Crystal record: FePd6Ag (P4/mmm)

This crystal was modelled from FePd6Au (P4/mmm; itself made from FePd3 by substitution) by replacing Au by Ag.

Structure relaxed by PBE in the program Quantum ESPRESSO. Also run on that structure: LDA (VASP). Relaxed separately: the machine-learned potential PET-OMat-S.

Computing times, on virtual CPUs of a shared server
Method | k-points | One run
PBE (Quantum ESPRESSO) | 9×9×5 | 5 min on 8 CPUs
LDA (VASP) | 9×9×5 | not given
PET-OMat-S | n/a | under 1 s on 1 CPU
One run is the wall time to compute the 8-atom cell from scratch, at fixed geometry with those k-points, plus any analysis of its bands, orbitals and charges, which differs between methods.

The density of states is a broadened average over interpolated bands, and can be 20% or more from the value at the Fermi level itself. The spins were started parallel, and another order may lie lower.

data_FePd6Ag
_symmetry_space_group_name_H-M 'P4/mmm'
_symmetry_Int_Tables_number 123
_cell_length_a 3.957
_cell_length_b 3.957
_cell_length_c 7.829
_cell_angle_alpha 90
_cell_angle_beta 90
_cell_angle_gamma 90
loop_
_atom_site_label
_atom_site_fract_x
_atom_site_fract_y
_atom_site_fract_z
Fe1 0 0 0
Pd1 0.5 0.5 0
Pd2 0 0.5 0.2386
Pd3 0.5 0.5 0.5
Ag1 0 0 0.5

Property | PBE | PET-OMat-S | LDA
Formation energy (eV/atom) | −0.076 | −0.080 | n/a
Spin moment per atom (μB) | 0.61 | n/a | 0.56
Volume per atom (Å³) | 15.32 | 15.27 | n/a
Bulk modulus (GPa) | n/a | 145 | n/a
Density of states at E_F (states/eV per atom) | 0.97 | n/a | 1.08

It has no band gap in PBE, and the states at the Fermi level are mainly Pd d. The force field EAM disagrees on the bulk modulus, giving 182 GPa.

At 0 K, PET-OMat-S finds no imaginary vibration in a supercell of 32 atoms.